Relaxed structures: WB

Films of WB with (100) faces were cut to different thicknesses. Each has the bulk's composition, and bare surfaces. The in-plane lattice was held at the bulk's, and all atoms relaxed.

WB (Cmcm), relaxed in r2SCAN+rVV10:
{"group": "Cmcm", "cell": {"a": 3.156, "b": 8.435, "c": 3.093}, "sites": [["B", "4c", 0, 0.4384, 0.75], ["W", "4c", 0, 0.1448, 0.75]]}

The (100) surface of WB (Cmcm), 4.7 Å film, relaxed in r2SCAN:
12
Lattice="8.4497 0 0 0 3.0983 0 0 0 16.1515" pbc="T T F"
B 7.981 0.775 6.549
B 0.469 2.324 6.549
W 5.426 0.775 6.629
W 3.023 2.324 6.629
W 1.245 0.775 8.076
B 3.677 0.775 8.076
B 4.773 2.324 8.076
W 7.204 2.324 8.076
W 5.426 0.775 9.523
W 3.023 2.324 9.523
B 7.981 0.775 9.602
B 0.469 2.324 9.602

The (100) surface of WB (Cmcm), 4.7 Å film, relaxed in PBEsol:
12
Lattice="8.4395 0 0 0 3.0866 0 0 0 16.1515" pbc="T T F"
W 5.425 0.772 6.633
B 7.97 0.772 6.557
B 0.469 2.315 6.557
W 3.014 2.315 6.633
W 1.244 0.772 8.076
B 3.672 0.772 8.076
B 4.767 2.315 8.076
W 7.195 2.315 8.076
W 5.425 0.772 9.518
W 3.014 2.315 9.518
B 7.97 0.772 9.595
B 0.469 2.315 9.595

The (100) surface of WB (Cmcm), 4.7 Å film, relaxed in r2SCAN+rVV10:
12
Lattice="8.4353 0 0 0 3.0934 0 0 0 16.1515" pbc="T T F"
B 7.965 0.773 6.546
B 0.47 2.32 6.546
W 5.419 0.773 6.629
W 3.016 2.32 6.629
W 1.243 0.773 8.076
B 3.67 0.773 8.076
B 4.765 2.32 8.076
W 7.192 2.32 8.076
W 5.419 0.773 9.523
W 3.016 2.32 9.523
B 7.965 0.773 9.605
B 0.47 2.32 9.605

The (100) surface of WB (Cmcm), 6.3 Å film, relaxed in r2SCAN:
16
Lattice="8.4497 0 0 0 3.0983 0 0 0 17.7273" pbc="T T F"
B 7.978 0.775 6.477
B 0.471 2.324 6.477
W 5.45 0.775 6.662
W 3 2.324 6.662
W 1.223 0.775 8.036
W 7.226 2.324 8.036
B 3.687 0.775 8.085
B 4.762 2.324 8.085
B 7.912 0.775 9.642
B 0.537 2.324 9.642
W 5.448 0.775 9.692
W 3.002 2.324 9.692
W 1.225 0.775 11.066
W 7.225 2.324 11.066
B 3.754 0.775 11.25
B 4.696 2.324 11.25

The (100) surface of WB (Cmcm), 6.3 Å film, relaxed in PBEsol:
16
Lattice="8.4395 0 0 0 3.0866 0 0 0 17.7273" pbc="T T F"
B 7.967 0.772 6.491
B 0.473 2.315 6.491
W 5.446 0.772 6.661
W 2.993 2.315 6.661
W 1.222 0.772 8.045
W 7.218 2.315 8.045
B 3.683 0.772 8.081
B 4.757 2.315 8.081
B 7.902 0.772 9.646
B 0.537 2.315 9.646
W 5.442 0.772 9.682
W 2.998 2.315 9.682
W 1.226 0.772 11.066
W 7.213 2.315 11.066
B 3.747 0.772 11.237
B 4.692 2.315 11.237

The (100) surface of WB (Cmcm), 6.3 Å film, relaxed in r2SCAN+rVV10:
16
Lattice="8.4353 0 0 0 3.0934 0 0 0 17.7273" pbc="T T F"
B 7.961 0.773 6.476
B 0.474 2.32 6.476
W 5.443 0.773 6.659
W 2.993 2.32 6.659
W 1.221 0.773 8.04
W 7.214 2.32 8.04
B 3.68 0.773 8.083
B 4.755 2.32 8.083
B 7.898 0.773 9.644
B 0.537 2.32 9.644
W 5.439 0.773 9.687
W 2.997 2.32 9.687
W 1.225 0.773 11.068
W 7.21 2.32 11.068
B 3.744 0.773 11.251
B 4.692 2.32 11.251

The (100) surface of WB (Cmcm), 7.9 Å film, relaxed in r2SCAN:
20
Lattice="8.4497 0 0 0 3.0983 0 0 0 19.303" pbc="T T F"
B 7.98 0.775 6.494
B 0.47 2.324 6.494
W 5.474 0.775 6.637
W 2.976 2.324 6.637
B 3.682 0.775 8.04
B 4.768 2.324 8.04
W 1.221 0.775 8.064
W 7.229 2.324 8.064
W 5.431 0.775 9.652
B 7.93 0.775 9.652
B 0.52 2.324 9.652
W 3.018 2.324 9.652
W 1.221 0.775 11.239
W 7.229 2.324 11.239
B 3.682 0.775 11.263
B 4.768 2.324 11.263
W 5.474 0.775 12.666
W 2.976 2.324 12.666
B 7.98 0.775 12.809
B 0.47 2.324 12.809

The (100) surface of WB (Cmcm), 7.9 Å film, relaxed in PBEsol:
20
Lattice="8.4395 0 0 0 3.0866 0 0 0 19.303" pbc="T T F"
B 7.968 0.772 6.508
B 0.472 2.315 6.508
W 5.47 0.772 6.644
W 2.97 2.315 6.644
B 3.678 0.772 8.046
B 4.762 2.315 8.046
W 1.22 0.772 8.069
W 7.22 2.315 8.069
W 5.427 0.772 9.652
B 7.922 0.772 9.652
B 0.518 2.315 9.652
W 3.012 2.315 9.652
W 1.22 0.772 11.235
W 7.22 2.315 11.235
B 3.678 0.772 11.257
B 4.762 2.315 11.257
W 5.47 0.772 12.659
W 2.97 2.315 12.659
B 7.968 0.772 12.795
B 0.472 2.315 12.795

The (100) surface of WB (Cmcm), 7.9 Å film, relaxed in r2SCAN+rVV10:
20
Lattice="8.4353 0 0 0 3.0934 0 0 0 19.303" pbc="T T F"
B 7.964 0.773 6.494
B 0.471 2.32 6.494
W 5.465 0.773 6.638
W 2.97 2.32 6.638
B 3.675 0.773 8.042
B 4.76 2.32 8.042
W 1.219 0.773 8.067
W 7.217 2.32 8.067
W 5.424 0.773 9.652
B 7.915 0.773 9.652
B 0.52 2.32 9.652
W 3.012 2.32 9.652
W 1.219 0.773 11.236
W 7.217 2.32 11.236
B 3.675 0.773 11.261
B 4.76 2.32 11.261
W 5.465 0.773 12.666
W 2.97 2.32 12.666
B 7.964 0.773 12.81
B 0.471 2.32 12.81

The (100) surface of WB (Cmcm), 9.5 Å film, relaxed in r2SCAN:
24
Lattice="8.4497 0 0 0 3.0983 0 0 0 20.8788" pbc="T T F"
B 7.983 0.775 6.488
B 0.466 2.324 6.488
W 5.48 0.775 6.641
W 2.97 2.324 6.641
B 3.69 0.775 8.047
B 4.759 2.324 8.047
W 1.226 0.775 8.052
W 7.224 2.324 8.052
B 7.923 0.775 9.638
B 0.527 2.324 9.638
W 5.442 0.775 9.651
W 3.008 2.324 9.651
W 1.217 0.775 11.228
B 3.698 0.775 11.24
B 4.751 2.324 11.24
W 7.233 2.324 11.228
W 5.451 0.775 12.827
B 7.915 0.775 12.832
B 0.534 2.324 12.832
W 2.999 2.324 12.827
W 1.255 0.775 14.238
W 7.195 2.324 14.238
B 3.759 0.775 14.39
B 4.691 2.324 14.39

The (100) surface of WB (Cmcm), 9.5 Å film, relaxed in PBEsol:
24
Lattice="8.4395 0 0 0 3.0866 0 0 0 20.8788" pbc="T T F"
B 7.972 0.772 6.506
B 0.468 2.315 6.506
W 5.47 0.772 6.65
W 2.969 2.315 6.65
W 1.226 0.772 8.058
B 3.685 0.772 8.055
B 4.755 2.315 8.055
W 7.214 2.315 8.058
B 7.914 0.772 9.642
B 0.526 2.315 9.642
W 5.437 0.772 9.654
W 3.003 2.315 9.654
W 1.217 0.772 11.225
B 3.694 0.772 11.237
B 4.745 2.315 11.237
W 7.223 2.315 11.225
W 5.446 0.772 12.821
B 7.904 0.772 12.824
B 0.535 2.315 12.824
W 2.994 2.315 12.821
W 1.25 0.772 14.229
W 7.189 2.315 14.229
B 3.752 0.772 14.372
B 4.687 2.315 14.372

The (100) surface of WB (Cmcm), 9.5 Å film, relaxed in r2SCAN+rVV10:
24
Lattice="8.4353 0 0 0 3.0934 0 0 0 20.8788" pbc="T T F"
B 7.967 0.773 6.49
B 0.468 2.32 6.49
W 5.471 0.773 6.643
W 2.964 2.32 6.643
B 3.683 0.773 8.049
B 4.752 2.32 8.049
W 1.224 0.773 8.057
W 7.211 2.32 8.057
B 7.908 0.773 9.64
B 0.527 2.32 9.64
W 5.433 0.773 9.652
W 3.002 2.32 9.652
W 1.216 0.773 11.227
B 3.691 0.773 11.238
B 4.745 2.32 11.238
W 7.219 2.32 11.227
W 5.442 0.773 12.822
B 7.901 0.773 12.829
B 0.534 2.32 12.829
W 2.994 2.32 12.822
W 1.253 0.773 14.236
W 7.182 2.32 14.236
B 3.749 0.773 14.389
B 4.686 2.32 14.389
